Crystal record: NaLiMgSe2 (I-4m2)

NaLiMgSe2 was built from CsLiMgSe2 (I-4m2) by replacing Cs by Na.

We optimised the atoms and lattice with plane-wave HSE06 in VASP, keeping the symmetry. We then ran G0W0@HSE06 (VASP) on the result. For comparison we relaxed it with r2SCAN (VASP).

Computing times, on virtual CPUs of a shared Intel Xeon server
Method | k-points | One run
HSE06 (VASP) | 5×5×5 | not given
r2SCAN (VASP) | 7×7×7 | not given
MS2 (GPAW) | 7×7×7 | 3.6 min on 2 CPUs
TM (VASP) | 7×7×7 | not given
SCAN0 (VASP) | 4×4×4 | not given
G0W0@HSE06 (VASP) | 4×4×4 | not given
QSGW (VASP) | 2×2×2 | not given
One run is the wall time to compute the 5-atom cell from scratch, at fixed geometry with those k-points, plus any analysis of its bands, orbitals and charges, which differs between methods. Semilocal runs correct the energies, forces and stresses of HSE06 (VASP) and SCAN0 (VASP) for a coarse k-mesh, and a single run's time leaves them out.

A machine-learned potential finds that this structure, once disturbed, distorts and gains at least 72 meV per atom. The G0W0@HSE06 k-mesh misses a band edge, which was reached by a step of 0.11 eV along the r2SCAN bands.

The crystal is tetragonal (I-4m2). Its primitive cell in extended XYZ format, in Å:
5
Lattice="0 -4.1527 0 -4.1527 0 0 2.0764 -2.0764 -6.7365" pbc="T T T"
Li 0 -2.076 -3.368
Mg -2.076 -4.153 -3.368
Se -2.076 -2.076 -1.871
Se 0 -4.153 -4.866
Na 0 0 0

At 0 K, PBEsol in the program VASP finds it unstable, with imaginary vibration at the zone centre (down to 32i cm⁻¹), though local-orbital vdW-DF-cx in the program SIESTA finds no imaginary vibration at the zone centre.

Property | HSE06 | G0W0@HSE06 | r2SCAN
Band gap (eV) | 2.77 | 3.66 | 2.55
Formation energy (eV/atom) | −1.277 | n/a | −1.337
Volume per atom (Å³) | 23.23 | n/a | 23.16
Harmonic-mean electron mass (m_e) | n/a | n/a | 0.238
Harmonic-mean hole mass (m_e) | n/a | n/a | 0.79

In HSE06 the gap is indirect; the conduction edge is mainly Se s and Na s. QSGW tends to overestimate gaps. The self-consistent QSGW in the program VASP gives a band gap of 3.93 eV.